Relaxed structures: CoPt6Sn

One point defect at a time was put into CoPt6Sn: Pt-on-Co antisite; Co-on-Sn antisite. The perfect cell has 32 atoms. Its lattice was held, and the atoms relaxed.

A neutral Pt-on-Co antisite in CoPt6Sn (P4/mmm), 32-atom cell, spin-polarized, relaxed in r2SCAN:
{"group": "I4/mmm", "cell": {"a": 5.586, "c": 31.654}, "sites": [["Co", "2b", 0, 0, 0.5], ["Co", "4e", 0, 0, 0.2497], ["Pt", "2a", 0, 0, 0], ["Pt", "4c", 0, 0.5, 0], ["Pt", "4d", 0, 0.5, 0.25], ["Pt", "8g", 0, 0.5, 0.1261], ["Pt", "16m", 0.2482, 0.2482, 0.4387], ["Pt", "16m", 0.2495, 0.2495, 0.3093], ["Sn", "4e", 0, 0, 0.1261], ["Sn", "4e", 0, 0, 0.3753]]}

A neutral Pt-on-Co antisite in CoPt6Sn (P4/mmm), 32-atom cell, spin-polarized, relaxed in PBEsol:
{"group": "I4/mmm", "cell": {"a": 5.553, "c": 31.381}, "sites": [["Co", "2b", 0, 0, 0.5], ["Co", "4e", 0, 0, 0.2498], ["Pt", "2a", 0, 0, 0], ["Pt", "4c", 0, 0.5, 0], ["Pt", "4d", 0, 0.5, 0.25], ["Pt", "8g", 0, 0.5, 0.1261], ["Pt", "16m", 0.2473, 0.2473, 0.4389], ["Pt", "16m", 0.2497, 0.2497, 0.309], ["Sn", "4e", 0, 0, 0.1255], ["Sn", "4e", 0, 0, 0.3748]]}

A neutral Co-on-Sn antisite in CoPt6Sn (P4/mmm), 32-atom cell, spin-polarized, relaxed in r2SCAN:
{"group": "I4mm", "cell": {"a": 5.586, "c": 31.654}, "sites": [["Co", "2a", 0, 0, 0.0017], ["Co", "2a", 0, 0, 0.1252], ["Co", "2a", 0, 0, 0.2484], ["Co", "2a", 0, 0, 0.5015], ["Co", "2a", 0, 0, 0.7482], ["Pt", "4b", 0, 0.5, 0.0014], ["Pt", "4b", 0, 0.5, 0.125], ["Pt", "4b", 0, 0.5, 0.2486], ["Pt", "4b", 0, 0.5, 0.375], ["Pt", "8c", 0.2464, 0.2464, 0.0618], ["Pt", "8c", 0.247, 0.247, 0.1884], ["Pt", "8c", 0.2498, 0.2498, 0.9411], ["Pt", "8c", 0.25, 0.25, 0.3087], ["Sn", "2a", 0, 0, 0.3753], ["Sn", "2a", 0, 0, 0.6248], ["Sn", "2a", 0, 0, 0.875]]}

A neutral Co-on-Sn antisite in CoPt6Sn (P4/mmm), 32-atom cell, spin-polarized, relaxed in PBEsol:
{"group": "I4mm", "cell": {"a": 5.553, "c": 31.381}, "sites": [["Co", "2a", 0, 0, 0.0016], ["Co", "2a", 0, 0, 0.1252], ["Co", "2a", 0, 0, 0.2485], ["Co", "2a", 0, 0, 0.5022], ["Co", "2a", 0, 0, 0.7474], ["Pt", "4b", 0, 0.5, 0.0017], ["Pt", "4b", 0, 0.5, 0.125], ["Pt", "4b", 0, 0.5, 0.2484], ["Pt", "4b", 0, 0.5, 0.3748], ["Pt", "8c", 0.2459, 0.2459, 0.0618], ["Pt", "8c", 0.2462, 0.2462, 0.1883], ["Pt", "8c", 0.2498, 0.2498, 0.4417], ["Pt", "8c", 0.2499, 0.2499, 0.8083], ["Sn", "2a", 0, 0, 0.3752], ["Sn", "2a", 0, 0, 0.6249], ["Sn", "2a", 0, 0, 0.8753]]}
